Crystal record: Cs2IrCl4Br2 (I4/mmm)

The starting structure is a calculated one from the Alexandria database (agm002262418).

How was it computed?
The geometry is from r2SCAN (VASP, 450 eV cutoff) under symmetry constraints. Values from PBEsol (VASP) follow a separate relaxation.

Computing times, on virtual CPUs of a shared Intel Xeon server
Method | k-points | One run
r2SCAN (VASP) | 6×6×6 | not given
r2SCAN (GPAW) | 6×6×6 | 5 min on 8 CPUs
PBEsol (VASP) | 6×6×6 | not given
SCAN+rVV10 (VASP) | 6×6×6 | not given
One run is the wall time to compute the 9-atom cell from scratch, at fixed geometry with those k-points, plus any analysis of its bands, orbitals and charges, which differs between methods.

r2SCAN often misses the gap of magnetic compounds like this one. The formation energy's elemental references include the Br2 molecule. Bulk Cs2IrCl4Br2 was computed with parallel spins. At its relaxed geometry under PBEsol, one antiparallel start ends about 25 meV per magnetic atom higher, and no other order was tried.

Where are the atoms?
The crystal is tetragonal (I4/mmm). Its primitive cell in JSON:
{"lattice_angstrom": [[-3.7792, 3.7792, 4.9476], [3.7792, -3.7792, 4.9476], [3.7792, 3.7792, -4.9476]], "species": ["Cl", "Cl", "Cl", "Cl", "Br", "Br", "Cs", "Cs", "Ir"], "fractional": [[0.2198, 0.2198, 0.4396], [0.7802, 0.7802, 0.5604], [0.2198, 0.7802, 0.0], [0.7802, 0.2198, 0.0], [0.25, 0.25, 0.0], [0.75, 0.75, 0.0], [0.75, 0.25, 0.5], [0.25, 0.75, 0.5], [0.0, 0.0, 0.0]]}

What is known of its stability?
At 0 K, the machine-learned potential MACE-MPA-0 finds no imaginary vibration in a supercell of 72 atoms.

What does the calculation predict?
Property | Method and value
Formation energy (eV/atom) | r2SCAN gives −1.406, PBEsol gives −1.242
Spin moment per atom (μB) | r2SCAN gives 0.11, PBEsol gives 0.11
Volume per atom (Å³) | r2SCAN gives 31.41, PBEsol gives 30.06

It has no band gap in r2SCAN, and the states at the Fermi level are mainly Ir d. The machine-learned potential MACE-MPA-0 disagrees on the volume per atom, giving 34.92 Å³. The hybrid HSE06 in the program VASP has no result, as it failed a test of convergence.